Computed properties of Fe5Co4Ni (P4/m)

The starting structure is that of CoFe (Pm-3m), with 1/5 of the Co replaced by Ni in one ordered arrangement.

PBEsol: plane-wave DFT (VASP), gave the structure
MACE-MPA-0: machine-learned potential, relaxed for itself

Computing times, on virtual CPUs of a shared AMD EPYC server
Method | k-points | One run
PBEsol (VASP) | 5×5×11 | not given
MACE-MPA-0 | n/a | under 1 s on 1 CPU
PBEsol+DMFT (w2dynamics) | 12×6×6 | 8.6 min on 16 CPUs
One run is the wall time to compute the 10-atom cell from scratch, at fixed geometry with those k-points, plus any analysis of its bands, orbitals and charges, which differs between methods. DMFT's k-points and times are for primitive cells, which can have fewer atoms, and one run covers its bands and all the iterations of its loop.

The spins were started parallel, and another order may lie lower. The k-mesh alone can make changes of about 3% in the density of states, so its trend here is hardly resolved.

The crystal is tetragonal (P4/m). Its primitive cell in JSON:
{"lattice_angstrom": [[6.2308, 0.0, 0.0], [0.0, 0.0, -6.2308], [0.0, 2.8221, 0.0]], "species": ["Fe", "Fe", "Fe", "Fe", "Fe", "Co", "Co", "Co", "Co", "Ni"], "fractional": [[0.8996, 0.3027, 0.0], [0.1004, 0.6973, 0.0], [0.3027, 0.1004, 0.0], [0.5, 0.5, 0.0], [0.6973, 0.8996, 0.0], [0.8003, 0.603, 0.5], [0.1997, 0.397, 0.5], [0.397, 0.8003, 0.5], [0.603, 0.1997, 0.5], [0.0, 0.0, 0.5]]}

At 0 K, MACE-MPA-0 finds no imaginary vibration in a supercell of 20 atoms.

Property | PBEsol | MACE-MPA-0
Formation energy (eV/atom) | 0.002 | −0.031
Spin moment per atom (μB) | 2.11 | n/a
Volume per atom (Å³) | 10.96 | 11.68
Bulk modulus (GPa) | n/a | 199

It has no band gap in PBEsol, and the states at the Fermi level are mainly Fe d and Co d. Local-orbital LDA in the program CP2K has no result, as it didn't converge within the allowed steps. Dynamical mean-field theory (PBEsol+DMFT in w2dynamics; U = 7.3 eV and J = 0.88 eV on Co d; U = 6.6 eV and J = 0.82 eV on Fe d; U = 8.5 eV and J = 0.93 eV on Ni d) describes the paramagnet at 600 K. Such results depend on U and J. The paramagnet is a bad metal, in which d electrons of Fe scatter too strongly to form quasiparticles, so it has no mass enhancement. It has unscreened d moments of up to 2.3 μB.

A sample of this composition has been made, with a cell that fits Im-3m (Pikula et al., 2011).